Monoclinic FeCo3Ni from first principles

FeCo3Ni was modelled from FeCo3Pt (P21/m) by replacing Pt by Ni.

r2SCAN: meta-GGA DFT (our DFT code), gave the structure
HSE06: hybrid DFT (our DFT code), at the r2SCAN geometry
PBEsol: plane-wave DFT (our DFT code), relaxed for itself

Computing times, on virtual CPUs of a shared AMD EPYC server
Method | k-points | One run
r2SCAN (our DFT code) | 6×9×6 | 2.1 min on 2 CPUs
r2SCAN (VASP) | 6×9×6 | not given
PBEsol (our DFT code) | 6×9×6 | 2.4 min on 1 CPU
r2SCAN+rVV10 (our DFT code) | 6×9×6 | 69 s on 2 CPUs
HSE06 (our DFT code) | 6×9×6 | 3.3 min on 16 CPUs
PBEsol+DMFT (w2dynamics) | 10×6×6 | not given
One run is the wall time to compute the 10-atom cell from scratch, at fixed geometry with those k-points, plus any analysis of its bands, orbitals and charges, which differs between methods. DMFT's k-points and times are for primitive cells, which can have fewer atoms, and one run covers its bands and all the iterations of its loop.

r2SCAN tends to overstate a metal's moments. HSE06 tends to make a metal's bands too wide and its moments too large, so a GGA is often nearer to measurement. The density of states is a broadened average over interpolated bands, and can be 20% or more from the value at the Fermi level itself. Bulk FeCo3Ni was computed with parallel spins. At its relaxed geometry under PBEsol, the lower of two antiparallel starts ends about 60 meV per magnetic atom higher, and no other order was tried.

Property | r2SCAN | HSE06 | PBEsol
Formation energy (eV/atom) | −0.030 | n/a | 0.008
Spin moment per atom (μB) | 1.81 | 1.90 | 1.60
Volume per atom (Å³) | 10.95 | n/a | 10.58
Density of states at E_F (states/eV per atom) | 0.77 | 0.38 | 0.95
Highest phonon at Γ (cm⁻¹) | n/a | n/a | 288

It has no band gap in r2SCAN. It has none in HSE06 either. Dynamical mean-field theory (PBEsol+DMFT in w2dynamics; U = 7.3 eV and J = 0.88 eV on Co d; U = 6.6 eV and J = 0.82 eV on Fe d; U = 8.5 eV and J = 0.93 eV on Ni d) describes the paramagnet at 600 K. Such results depend on U and J. The paramagnet is a bad metal, in which d electrons of Fe scatter too strongly to form quasiparticles, so it has no mass enhancement. It has unscreened d moments of up to 2.1 μB.

At 0 K, PBEsol finds no imaginary vibration at the zone centre.

The crystal is monoclinic (P21/m). Its primitive cell in JSON:
{"lattice_angstrom": [[5.5725, 0.0, 0.0536], [0.0, 3.5161, 0.0], [-0.015, 0.0, 5.5902]], "species": ["Fe", "Fe", "Co", "Co", "Co", "Co", "Co", "Co", "Ni", "Ni"], "fractional": [[0.1567, 0.75, 0.0548], [0.8433, 0.25, 0.9452], [0.3494, 0.75, 0.4585], [0.6506, 0.25, 0.5415], [0.5534, 0.75, 0.8432], [0.4466, 0.25, 0.1568], [0.7457, 0.75, 0.2539], [0.2543, 0.25, 0.7461], [0.9509, 0.75, 0.6441], [0.0491, 0.25, 0.3559]]}